Relaxed structures: Ba2SrReO6

One point defect at a time was put into Ba2SrReO6: Ba vacancy; Sr-on-Ba antisite. The perfect cell has 30 atoms. Its lattice was held, and the atoms relaxed.

Ba2SrReO6 (R-3), spin-polarized, relaxed in r2SCAN:
{"group": "R-3", "cell": {"a": 6.119, "c": 14.519}, "sites": [["Ba", "6c", 0, 0, 0.2524], ["O", "18f", 0.0418, 0.5782, 0.2415], ["Re", "3b", 0, 0, 0.5], ["Sr", "3a", 0, 0, 0]]}

Ba2SrReO6 (R-3), spin-polarized, relaxed in PBEsol (doubtful):
{"group": "R-3", "cell": {"a": 6.07, "c": 14.44}, "sites": [["Ba", "6c", 0, 0, 0.2532], ["O", "18f", 0.0429, 0.5801, 0.2429], ["Re", "3b", 0, 0, 0.5], ["Sr", "3a", 0, 0, 0]]}

Ba2SrReO6 (R-3), spin-polarized, relaxed in r2SCAN+rVV10:
{"group": "R-3", "cell": {"a": 6.096, "c": 14.452}, "sites": [["Ba", "6c", 0, 0, 0.2522], ["O", "18f", 0.041, 0.578, 0.2417], ["Re", "3b", 0, 0, 0.5], ["Sr", "3a", 0, 0, 0]]}

A neutral Ba vacancy in Ba2SrReO6 (R-3), 30-atom cell, spin-polarized, relaxed in r2SCAN:
29
Lattice="-6.1192 0 0 3.0596 5.2994 0 0 0 -14.5191" pbc="T T T"
Sr 0 0 -14.333
Ba -3.06 1.766 -13.271
O 0.432 2.106 -13.338
O -1.451 3.872 -13.338
O 1.02 4.62 -13.338
Re 0 3.533 -12.143
O -1.192 2.57 -11.113
O 1.43 2.982 -11.113
O -0.238 5.047 -11.113
Sr -3.06 1.766 -9.77
Ba 0 3.533 -8.661
O -1.516 0.511 -8.235
O -4.919 1.058 -8.235
O -2.744 3.731 -8.235
Re 0 0 -7.256
O -0.32 1.503 -6.098
O 1.918 4.27 -6.098
O -1.597 4.825 -6.098
Ba -3.06 1.766 -6.007
Sr 0 3.533 -4.833
Ba 0 0 -3.626
O -2.75 0.242 -3.494
O -4.534 2.261 -3.494
O -1.894 2.797 -3.494
Re -3.06 1.766 -2.381
O -4.251 0.744 -1.318
O -1.578 1.245 -1.318
O -3.349 3.31 -1.318
Ba 0 3.533 -1.136

A neutral Ba vacancy in Ba2SrReO6 (R-3), 30-atom cell, spin-polarized, relaxed in PBEsol (doubtful):
29
Lattice="-6.0704 0 0 3.0352 5.2571 0 0 0 -14.4395" pbc="T T T"
Sr 0 0 -14.264
O 0.453 2.085 -13.282
O -1.455 3.823 -13.282
O 1.003 4.606 -13.282
Ba -3.035 1.752 -13.184
Re 0 3.505 -12.084
O -1.188 2.535 -11.05
O 1.434 2.961 -11.05
O -0.246 5.019 -11.05
Sr -3.035 1.752 -9.706
Ba 0 3.505 -8.64
O -1.529 0.476 -8.185
O -4.894 1.086 -8.185
O -2.683 3.695 -8.185
Re 0 0 -7.202
O -0.358 1.491 -6.044
Ba -3.035 1.752 -5.984
O 1.923 4.202 -6.044
O -1.565 4.822 -6.044
Sr 0 3.505 -4.808
Ba 0 0 -3.619
O -2.699 0.241 -3.484
O -4.513 2.217 -3.484
O -1.894 2.8 -3.484
Re -3.035 1.752 -2.37
O -4.204 0.712 -1.305
O -1.55 1.26 -1.305
O -3.352 3.285 -1.305
Ba 0 3.505 -1.12

A neutral Ba vacancy in Ba2SrReO6 (R-3), 30-atom cell, spin-polarized, relaxed in r2SCAN+rVV10:
29
Lattice="-6.0961 0 0 3.048 5.2794 0 0 0 -14.4517" pbc="T T T"
Sr 0 0 -14.26
O 0.439 2.098 -13.277
O -1.45 3.85 -13.277
O 1.011 4.61 -13.277
Ba -3.048 1.76 -13.213
Re 0 3.52 -12.083
O -1.176 2.538 -11.057
O 1.438 2.992 -11.057
O -0.262 5.029 -11.057
Sr -3.048 1.76 -9.731
Ba 0 3.52 -8.607
O -1.513 0.514 -8.205
O -4.895 1.053 -8.205
O -2.737 3.712 -8.205
Re 0 0 -7.229
O -0.314 1.501 -6.072
O 1.906 4.257 -6.072
O -1.591 4.801 -6.072
Ba -3.048 1.76 -5.974
Sr 0 3.52 -4.808
Ba 0 0 -3.596
O -2.737 0.235 -3.479
O -4.524 2.253 -3.479
O -1.883 2.791 -3.479
Re -3.048 1.76 -2.368
O -4.243 0.737 -1.31
O -1.565 1.237 -1.31
O -3.336 3.306 -1.31
Ba 0 3.52 -1.14

A neutral Sr-on-Ba antisite in Ba2SrReO6 (R-3), 30-atom cell, spin-polarized, relaxed in r2SCAN:
30
Lattice="-6.1192 0 0 3.0596 5.2994 0 0 0 -14.5191" pbc="T T T"
Sr 0 0 -14.453
Ba -3.06 1.766 -13.359
O 0.416 2.016 -13.171
O -1.522 3.931 -13.171
O 1.106 4.651 -13.171
Re 0 3.533 -12.076
O -1.031 2.317 -10.989
O 1.569 3.249 -10.989
O -0.538 5.034 -10.989
Sr 0 0 -10.669
Sr -3.06 1.766 -9.744
Ba 0 3.533 -8.525
O -1.505 0.47 -8.403
O -4.96 1.069 -8.403
O -2.714 3.761 -8.403
Re 0 0 -7.29
O -0.349 1.548 -6.209
O 1.893 4.224 -6.209
O -1.545 4.827 -6.209
Ba -3.06 1.766 -6.04
Sr 0 3.533 -4.854
Ba 0 0 -3.635
O -2.719 0.219 -3.506
O -4.57 2.245 -3.506
O -1.89 2.836 -3.506
Re -3.06 1.766 -2.415
O -4.238 0.7 -1.326
O -1.547 1.279 -1.326
O -3.394 3.32 -1.326
Ba 0 3.533 -1.169

A neutral Sr-on-Ba antisite in Ba2SrReO6 (R-3), 30-atom cell, spin-polarized, relaxed in PBEsol (doubtful):
30
Lattice="-6.0704 0 0 3.0352 5.2571 0 0 0 -14.4395" pbc="T T T"
Sr 0 0 -14.379
Ba -3.035 1.752 -13.3
O 0.425 2.009 -13.129
O -1.508 3.885 -13.129
O 1.083 4.621 -13.129
Re 0 3.505 -12.018
O -1.021 2.302 -10.918
O 1.552 3.222 -10.918
O -0.531 4.99 -10.918
Sr 0 0 -10.575
Sr -3.035 1.752 -9.688
Ba 0 3.505 -8.479
O -1.496 0.454 -8.373
O -4.93 1.068 -8.373
O -2.68 3.735 -8.373
Re 0 0 -7.242
O -0.354 1.532 -6.152
O 1.885 4.185 -6.152
O -1.531 4.798 -6.152
Ba -3.035 1.752 -5.991
Sr 0 3.505 -4.824
Ba 0 0 -3.627
O -2.687 0.224 -3.507
O -4.533 2.215 -3.507
O -1.886 2.818 -3.507
Re -3.035 1.752 -2.403
O -4.193 0.689 -1.3
O -1.535 1.281 -1.3
O -3.377 3.287 -1.3
Ba 0 3.505 -1.148

A neutral Sr-on-Ba antisite in Ba2SrReO6 (R-3), 30-atom cell, spin-polarized, relaxed in r2SCAN+rVV10:
30
Lattice="-6.0961 0 0 3.048 5.2794 0 0 0 -14.4517" pbc="T T T"
Sr 0 0 -14.389
Ba -3.048 1.76 -13.291
O 0.412 2.001 -13.108
O -1.521 3.922 -13.108
O 1.109 4.636 -13.108
Re 0 3.52 -12.017
O -1.03 2.304 -10.934
O 1.568 3.236 -10.934
O -0.538 5.02 -10.934
Sr 0 0 -10.642
Sr -3.048 1.76 -9.7
Ba 0 3.52 -8.481
O -1.504 0.47 -8.365
O -4.937 1.067 -8.365
O -2.703 3.742 -8.365
Re 0 0 -7.258
O -0.348 1.546 -6.178
O 1.884 4.205 -6.178
O -1.535 4.808 -6.178
Ba -3.048 1.76 -6.016
Sr 0 3.52 -4.831
Ba 0 0 -3.62
O -2.708 0.214 -3.492
O -4.557 2.238 -3.492
O -1.879 2.827 -3.492
Re -3.048 1.76 -2.403
O -4.225 0.694 -1.318
O -1.537 1.274 -1.318
O -3.383 3.311 -1.318
Ba 0 3.52 -1.166
